Monoclinic Pt5S4 from first principles

Pt5S4 was built from Pt5Se4 (P21/c) by replacing Se by S.

r2SCAN: meta-GGA DFT (VASP), gave the structure
PBEsol: plane-wave DFT (VASP), relaxed for itself
PET-OMAD-S: machine-learned potential, relaxed for itself

Computing times, on virtual CPUs of a shared AMD EPYC server
Method | k-points | One run
r2SCAN (VASP) | 5×7×3 | not given
r2SCAN (GPAW) | 5×7×3 | 8.5 min on 8 CPUs
PBEsol (VASP) | 5×7×3 | not given
TPSS (VASP) | 5×7×3 | not given
PET-OMAD-S | n/a | under 1 s on 1 CPU
One run is the wall time to compute the 18-atom cell from scratch, at fixed geometry with those k-points, plus any analysis of its bands, orbitals and charges, which differs between methods.

The formation energy's elemental references include the S8 molecule. The density of states is a broadened average over interpolated bands, and can be 20% or more from the value at the Fermi level itself.

The crystal is monoclinic (P21/c). Its primitive cell in extended XYZ format, in Å:
18
Lattice="6.4343 0 -0.0043 0 4.4876 0 -2.1613 0 10.5232" pbc="T T T"
S -1.298 1.645 9.087
S 4.49 3.889 6.693
S 5.571 2.842 1.432
S -0.217 0.598 3.826
S 1.318 4.302 9.006
S 1.874 2.058 6.775
S 2.955 0.186 1.513
S 2.399 2.43 3.744
Pt 2.13 1.466 10.52
Pt 1.062 3.709 5.26
Pt 2.143 3.022 -0.001
Pt 3.211 0.778 5.258
Pt 3.219 2.952 8.647
Pt -0.027 0.708 7.134
Pt 1.054 1.536 1.872
Pt 4.3 3.78 3.385
Pt 0 0 0
Pt -1.081 2.244 5.262

Formation energy (eV/atom): r2SCAN gives −0.417, PBEsol gives −0.382, PET-OMAD-S gives −0.396
Volume per atom (Å³): r2SCAN gives 16.88, PBEsol gives 16.46, PET-OMAD-S gives 16.43
Bulk modulus (GPa): PET-OMAD-S gives 165
Density of states within 0.4 eV of E_F (states/eV per atom): r2SCAN gives 0.29, PBEsol gives 0.31

It has no band gap in r2SCAN, and the states at the Fermi level are mainly Pt d and S p. The tight-binding model GFN1-xTB disagrees on the volume per atom, giving 18.26 Å³.

At 0 K, PET-OMAD-S finds no imaginary vibration in a supercell of 72 atoms.